Relaxed structures: CsK2

In CsK2, every K atom was replaced by Na or Ba. Each began in the structure of CsK2, and the atoms and the lattice relaxed within its symmetry.

CsK2 (P63/mmc), relaxed in LDA (VASP) (doubtful):
{"group": "P6_3/mmc", "cell": {"a": 8.511, "c": 14.344}, "sites": [["Cs", "4f", "1/3", "2/3", 0.063], ["K", "2a", 0, 0, 0], ["K", "6h", 0.1694, 0.3388, 0.75]]}

CsNa2 (P63/mmc), relaxed in LDA (VASP):
{"group": "P6_3/mmc", "cell": {"a": 7.279, "c": 12.632}, "sites": [["Cs", "4f", "1/3", "2/3", 0.0638], ["Na", "2a", 0, 0, 0], ["Na", "6h", 0.1657, 0.3315, 0.75]]}

CsBa2 (P63/mmc), held on the lattice of CsK2, relaxed in LDA (VASP) (doubtful):
{"group": "P6_3/mmc", "cell": {"a": 8.51, "c": 14.344}, "sites": [["Ba", "2a", 0, 0, 0], ["Ba", "6h", 0.1659, 0.3319, 0.75], ["Cs", "4f", "1/3", "2/3", 0.0615]]}
